Relaxed structures: Si

A uniaxial stress strained pure Si along [001]. Positive strain is tensile. The atoms and the rest of the lattice relaxed, so that the only stress is the imposed one.

Si (Ia-3), relaxed in WC (GPAW):
{"group": "Ia-3", "cell": {"a": 6.616}, "sites": [["Si", "16c", 0.1481, 0.1481, 0.1481]]}

Si (Ia-3), relaxed in MS0 (VASP):
{"group": "Ia-3", "cell": {"a": 6.632}, "sites": [["Si", "16c", 0.1495, 0.1495, 0.1495]]}

Si (Ia-3), relaxed in r2SCAN+rVV10 (VASP):
{"group": "Ia-3", "cell": {"a": 6.631}, "sites": [["Si", "16c", 0.1491, 0.1491, 0.1491]]}

Si (Ia-3), relaxed in HISS (our DFT code):
{"group": "Ia-3", "cell": {"a": 6.611}, "sites": [["Si", "16c", 0.1495, 0.1495, 0.1495]]}

Si (Ia-3), +1.2% uniaxial strain along [001], relaxed in r2SCAN (our DFT code):
{"group": "Ibca", "cell": {"a": 6.633, "b": 6.636, "c": 6.728}, "sites": [["Si", "16f", 0.1006, 0.1001, 0.3993]]}

Si (Ia-3), +1.2% uniaxial strain along [001], relaxed in PBEsol (our DFT code):
{"group": "Ibca", "cell": {"a": 6.588, "b": 6.59, "c": 6.684}, "sites": [["Si", "16f", 0.1486, 0.1479, 0.3521]]}

Si (Ia-3), +1.2% uniaxial strain along [001], relaxed in WC (GPAW):
{"group": "Ibca", "cell": {"a": 6.601, "b": 6.601, "c": 6.696}, "sites": [["Si", "16f", 0.1487, 0.1481, 0.148]]}

Si (Ia-3), +1.2% uniaxial strain along [001], relaxed in MS0 (VASP):
{"group": "Ibca", "cell": {"a": 6.618, "b": 6.62, "c": 6.711}, "sites": [["Si", "16f", 0.1005, 0.1, 0.3994]]}

Si (Ia-3), +1.2% uniaxial strain along [001], relaxed in HISS (our DFT code):
{"group": "Ibca", "cell": {"a": 6.596, "b": 6.599, "c": 6.69}, "sites": [["Si", "16f", 0.1005, 0.1, 0.3994]]}

Si (Ia-3), +1.2% uniaxial strain along [001], relaxed in HSE06 (VASP):
{"group": "Ibca", "cell": {"a": 6.6, "b": 6.603, "c": 6.696}, "sites": [["Si", "16f", 0.101, 0.1004, 0.3989]]}

Si (Ia-3), +1.2% uniaxial strain along [001], relaxed in LDA (CP2K):
{"group": "Ibca", "cell": {"a": 6.548, "b": 6.549, "c": 6.641}, "sites": [["Si", "16f", 0.1489, 0.1482, 0.1482]]}

Si (Ia-3), +2.4% uniaxial strain along [001], relaxed in r2SCAN (our DFT code):
{"group": "Ibca", "cell": {"a": 6.622, "b": 6.623, "c": 6.808}, "sites": [["Si", "16f", 0.1006, 0.0996, 0.3993]]}

Si (Ia-3), +2.4% uniaxial strain along [001], relaxed in PBEsol (our DFT code):
{"group": "Ibca", "cell": {"a": 6.571, "b": 6.577, "c": 6.763}, "sites": [["Si", "16f", 0.1493, 0.1478, 0.3521]]}

Si (Ia-3), +2.4% uniaxial strain along [001], relaxed in WC (GPAW):
{"group": "Ibca", "cell": {"a": 6.583, "b": 6.589, "c": 6.775}, "sites": [["Si", "16f", 0.1494, 0.148, 0.352]]}

Si (Ia-3), +2.4% uniaxial strain along [001], relaxed in MS0 (VASP):
{"group": "Ibca", "cell": {"a": 6.607, "b": 6.608, "c": 6.791}, "sites": [["Si", "16f", 0.1005, 0.0995, 0.3995]]}

Si (Ia-3), +2.4% uniaxial strain along [001], relaxed in HISS (our DFT code):
{"group": "Ibca", "cell": {"a": 6.584, "b": 6.586, "c": 6.769}, "sites": [["Si", "16f", 0.1005, 0.0994, 0.3994]]}

Si (Ia-3), +2.4% uniaxial strain along [001], relaxed in HSE06 (VASP):
{"group": "Ibca", "cell": {"a": 6.588, "b": 6.59, "c": 6.775}, "sites": [["Si", "16f", 0.101, 0.0999, 0.3989]]}

Si (Ia-3), +2.4% uniaxial strain along [001], relaxed in LDA (CP2K):
{"group": "Ibca", "cell": {"a": 6.532, "b": 6.537, "c": 6.72}, "sites": [["Si", "16f", 0.1495, 0.1482, 0.1482]]}

Si (Ia-3), +3.6% uniaxial strain along [001], relaxed in r2SCAN (our DFT code):
{"group": "Ibca", "cell": {"a": 6.611, "b": 6.611, "c": 6.887}, "sites": [["Si", "16f", 0.1509, 0.1494, 0.1493]]}

Si (Ia-3), +3.6% uniaxial strain along [001], relaxed in PBEsol (our DFT code):
{"group": "Ibca", "cell": {"a": 6.552, "b": 6.556, "c": 6.842}, "sites": [["Si", "16f", 0.1498, 0.1478, 0.3525]]}

Si (Ia-3), +3.6% uniaxial strain along [001], relaxed in WC (GPAW):
{"group": "Ibca", "cell": {"a": 6.566, "b": 6.571, "c": 6.855}, "sites": [["Si", "16f", 0.1499, 0.148, 0.1478]]}

Si (Ia-3), +3.6% uniaxial strain along [001], relaxed in MS0 (VASP):
{"group": "Ibca", "cell": {"a": 6.596, "b": 6.597, "c": 6.87}, "sites": [["Si", "16f", 0.151, 0.1496, 0.1495]]}

Si (Ia-3), +3.6% uniaxial strain along [001], relaxed in r2SCAN+rVV10 (VASP):
{"group": "Ibca", "cell": {"a": 6.592, "b": 6.594, "c": 6.87}, "sites": [["Si", "16f", 0.1507, 0.1491, 0.1491]]}

Si (Ia-3), +3.6% uniaxial strain along [001], relaxed in HISS (our DFT code):
{"group": "Ibca", "cell": {"a": 6.573, "b": 6.574, "c": 6.848}, "sites": [["Si", "16f", 0.1511, 0.1495, 0.1495]]}

Si (Ia-3), +3.6% uniaxial strain along [001], relaxed in HSE06 (VASP):
{"group": "Ibca", "cell": {"a": 6.576, "b": 6.577, "c": 6.854}, "sites": [["Si", "16f", 0.1506, 0.149, 0.1489]]}

Si (Ia-3), +3.6% uniaxial strain along [001], relaxed in LDA (CP2K):
{"group": "Ibca", "cell": {"a": 6.517, "b": 6.522, "c": 6.799}, "sites": [["Si", "16f", 0.15, 0.1481, 0.148]]}

Si (Ia-3), +3.6% uniaxial strain along [001], other dimensions held, relaxed in r2SCAN (our DFT code):
{"group": "Ibca", "cell": {"a": 6.648, "b": 6.648, "c": 6.887}, "sites": [["Si", "16f", 0.1509, 0.1497, 0.1497]]}

Si (Ia-3), +3.6% uniaxial strain along [001], other dimensions held, relaxed in PBEsol (our DFT code):
{"group": "Ibca", "cell": {"a": 6.605, "b": 6.605, "c": 6.842}, "sites": [["Si", "16f", 0.1499, 0.1483, 0.1482]]}

Si (Ia-3), +3.6% uniaxial strain along [001], other dimensions held, relaxed in WC (GPAW):
{"group": "Ibca", "cell": {"a": 6.616, "b": 6.616, "c": 6.855}, "sites": [["Si", "16f", 0.15, 0.1485, 0.1484]]}

Si (Ia-3), +3.6% uniaxial strain along [001], other dimensions held, relaxed in MS0 (VASP):
{"group": "Ibca", "cell": {"a": 6.632, "b": 6.632, "c": 6.87}, "sites": [["Si", "16f", 0.1511, 0.1499, 0.1498]]}

Si (Ia-3), +3.6% uniaxial strain along [001], other dimensions held, relaxed in HISS (our DFT code):
{"group": "Ibca", "cell": {"a": 6.61, "b": 6.61, "c": 6.848}, "sites": [["Si", "16f", 0.1511, 0.1498, 0.1498]]}

Si (Ia-3), +3.6% uniaxial strain along [001], other dimensions held, relaxed in HSE06 (VASP):
{"group": "Ibca", "cell": {"a": 6.616, "b": 6.616, "c": 6.854}, "sites": [["Si", "16f", 0.1507, 0.1493, 0.1493]]}

Si (Ia-3), +3.6% uniaxial strain along [001], other dimensions held, relaxed in LDA (CP2K):
{"group": "Ibca", "cell": {"a": 6.562, "b": 6.562, "c": 6.799}, "sites": [["Si", "16f", 0.1501, 0.1486, 0.1485]]}
